Crystal record: RhCu5 (R32)

The starting structure is a calculated one, made by putting other elements into a structure from the Materials Project or the Crystallography Open Database and relaxing it with the learned potential PET-OMat.

How was it computed?
The geometry is from r2SCAN (our DFT code, 500 eV cutoff) under symmetry constraints. Values from PBEsol (our DFT code) follow a separate relaxation.

Computing times, on virtual CPUs of a shared AMD EPYC server
Method | k-points | One run
r2SCAN (our DFT code) | 11×11×11 | 1.8 min on 1 CPU
PBEsol (our DFT code) | 11×11×11 | 79 s on 1 CPU
TM (VASP) | 11×11×11 | not given
r2SCAN+SOC (our DFT code) | 11×11×11 | 2.2 min on 2 CPUs
HSE06 (our DFT code) | 9×9×9 | 66 s on 8 CPUs
HSE12s+SOC (our DFT code) | 9×9×9 | 5.5 min on 16 CPUs
One run is the wall time to compute the 6-atom cell from scratch, at fixed geometry with those k-points, plus any analysis of its bands, orbitals and charges, which differs between methods.

The plasma energy is the unscreened one, from the bands' slopes on the Fermi surface, which was sampled on a fine grid of its own, and not on the k-mesh. It is not the plasmon's energy, which is shifted by transitions between bands. Among metals that have been measured, Drude fits to optical data mostly come within 10% of such values for simple and noble metals. They are up to about 40% lower for transition metals and their compounds, and lower still for strongly correlated ones. The mean over directions is a root mean square. The resistivity is only the part that phonons cause in a perfect, ordered crystal, by the Boltzmann equation with harmonic phonons and no thermal expansion. In tests, half of 74 compounds measured 1.1 to 2 times r2SCAN's value, or 1.2 to 2.1 times PBEsol's, in part from their defects. A quarter measured more, carbides often several times as much, and a few about a third less than was computed. The mean over directions is the inverse of the mean conductivity, and is near a polycrystal's value.

Where are the atoms?
The crystal is trigonal (R32). Its primitive cell in POSCAR format:
RhCu5
1.0
2.2183 1.2807 4.2104
-2.2183 1.2807 4.2104
0 -2.5614 4.2104
Cu Rh
5 1
Direct
0.3327 0.3327 0.3327
0.6673 0.6673 0.6673
0.8311 0.1689 0.5
0.5 0.8311 0.1689
0.1689 0.5 0.8311
0 0 0

What is known of its stability?
At 0 K, r2SCAN finds no imaginary vibration in a supercell of 384 atoms. In r2SCAN it is unstable against its elements.

What does the calculation predict?
Method | Formation energy (eV/atom) | Volume per atom (Å³) | Resistivity from phonons at 300 K (mean over directions), in μΩ cm | Drude plasma energy (mean over directions), in eV
r2SCAN | 0.029 | 11.96 | 6.47 | 4.87
PBEsol | 0.043 | 11.81 | 6.60 | 4.72

It has no band gap in r2SCAN, and the states at the Fermi level are mainly Rh d and Cu d. It has none in HSE06 or HSE12s+SOC either.